NaLiCaBr4 (Cm)

This crystal was built from Li2CaBr4 (C2/m) by replacing 50% of the Li by Na in an ordered pattern.

Method
We optimised the atoms and lattice with plane-wave PBEsol in GPAW, keeping the symmetry. We then ran the hybrid HSE06 (VASP) on the result. For comparison we relaxed it with the machine-learned potential PET-OMat-S.

Computing times, on virtual CPUs of a shared Intel Xeon server
Method | k-points | One run
PBEsol (GPAW) | 7×7×4 | 3.2 min on 2 CPUs
r2SCAN (GPAW) | 7×7×4 | 3.7 min on 8 CPUs
r2SCANh (VASP) | 4×4×2 | not given
HSE06 (VASP) | 4×4×2 | not given
HSE06+BSE (VASP) | 6×6×4 | not given
PET-OMat-S | n/a | under 1 s on 1 CPU
One run is the wall time to compute the 7-atom cell from scratch, at fixed geometry with those k-points, plus any analysis of its bands, orbitals and charges, which differs between methods. The time of a method with +BSE in its name includes its semilocal bands and screening, but not the run whose gap it borrows.

The formation energy's elemental references include the Br2 molecule.

Structure
The crystal is monoclinic (Cm). Its primitive cell in extended XYZ format, in Å:
7
Lattice="7.2884 -2.1012 -0.5871 7.2884 2.1012 -0.5871 -2.3884 0 6.6158" pbc="T T T"
Na 3.376 0 1.668
Li 8.782 0 3.555
Ca 0.034 0 0.034
Br 0.695 0 2.842
Br 11.316 0 2.81
Br 5.403 0 -0.277
Br 6.96 0 5.693

Na has 6 Br at 2.80 to 3.19 Å; Li has 4 Br at 2.60 to 2.81 Å; Ca has 6 Br at 2.82 to 2.94 Å.

Stability
At 0 K, PBEsol finds no imaginary vibration at the zone centre. Its PBEsol energy of mixing from Li2CaBr4 and Na2CaBr4 in the C2/m structure is +9 meV/atom.

Properties
Property | Method and value
Band gap (eV) | PBEsol gives 4.35, HSE06 gives 5.73
Formation energy (eV/atom) | PBEsol gives −1.872, PET-OMat-S gives −1.874
Volume per atom (Å³) | PBEsol gives 28.11, PET-OMat-S gives 30.63
Bulk modulus (GPa) | PBEsol gives 15, PET-OMat-S gives 11
Harmonic-mean electron mass (m_e) | PBEsol gives 0.341
Harmonic-mean hole mass (m_e) | PBEsol gives 2.50

In PBEsol the gap is nearly direct; the valence edge is mainly Br p. Local-orbital PBEsol+D3(BJ) in the program SIESTA disagrees on the harmonic-mean electron mass, giving 0.792 m_e. Excitons were added by the Bethe-Salpeter equation (HSE06+BSE, in VASP), on PBEsol bands moved rigidly to the gap of HSE06. In tests, such excitons' binding energies lay up to 35% above those of published calculations. The ions are held still. In a polar crystal their screening weakens the real binding, at times severalfold if it is well under 1 eV. The equation's k-mesh and limited bands can put its refractive index 5% off, or 10% near the absorption edge. HSE06's gap is often 1 to 3 eV too narrow in a wide-gap crystal, and about 1 eV in a thin film, which puts the excitons too low by as much, and an index up to 15% too high. In HSE06+BSE, the lowest direct exciton's binding energy is 0.86 eV, the lowest bright exciton's energy is 5.01 eV and the mean refractive index at 589 nm is 1.92. The binding energy counts from the smallest direct gap, and that exciton is dark or weak.